Tetragonal Ni3ZnAl2 from first principles

The starting structure is a calculated one from the Alexandria database (agm003437796).

Method
Our DFT code relaxed the cell in r2SCAN, with our DFT code's soft PAW datasets, plane waves to 500 eV, Gaussian smearing of 0.1 eV. That geometry also served for the hybrid HSE06 (our DFT code). A copy was also relaxed with PBEsol (our DFT code) and the machine-learned potential MACE-MPA-0.

Computing times, on virtual CPUs of a shared Intel Xeon server
Method | k-points | One run
r2SCAN (our DFT code) | 14×14×5 | 68 s on 1 CPU
r2SCAN (VASP) | 14×14×5 | not given
PBEsol (our DFT code) | 14×14×5 | 48 s on 1 CPU
r2SCAN-L (VASP) | 14×14×5 | not given
r2SCAN+rVV10 (our DFT code) | 14×14×5 | 43 s on 1 CPU
HSE06 (our DFT code) | 13×13×5 | 78 s on 8 CPUs
HISS (our DFT code) | 13×13×5 | 48 s on 8 CPUs
MACE-MPA-0 | n/a | under 1 s on 1 CPU
One run is the wall time to compute the 6-atom cell from scratch, at fixed geometry with those k-points, plus any analysis of its bands, orbitals and charges, which differs between methods.

The properties listed below are for a state with no moment on Ni. HSE06 tends to make a metal's bands too wide and its moments too large, so a GGA is often nearer to measurement. The density of states is a broadened average over interpolated bands, and can be 20% or more from the value at the Fermi level itself.

Structure
The crystal is tetragonal (P4/mmm). Its primitive cell in extended XYZ format, in Å:
6
Lattice="2.8518 0 0 0 2.8518 0 0 0 8.6181" pbc="T T T"
Al 1.426 1.426 1.445
Al 1.426 1.426 7.173
Ni 0 0 0
Ni 0 0 2.838
Ni 0 0 5.78
Zn 1.426 1.426 4.309

Properties
Property | Method and value
Formation energy (eV/atom) | r2SCAN gives −0.538, PBEsol gives −0.542, MACE-MPA-0 gives −0.531
Volume per atom (Å³) | r2SCAN gives 11.68, PBEsol gives 11.64, MACE-MPA-0 gives 12.05
Bulk modulus (GPa) | PBEsol gives 172, MACE-MPA-0 gives 156
Density of states at E_F (states/eV per atom) | r2SCAN gives 0.45, HSE06 gives 0.34, PBEsol gives 0.46
Shear modulus (GPa) | PBEsol gives 64, MACE-MPA-0 gives 57
Highest phonon at Γ (cm⁻¹) | PBEsol gives 350, MACE-MPA-0 gives 319

It has no band gap in r2SCAN, and the states at the Fermi level are mainly Ni d. It has none in HSE06 or HISS either.

Stability
At 0 K, PBEsol finds no imaginary vibration at the zone centre.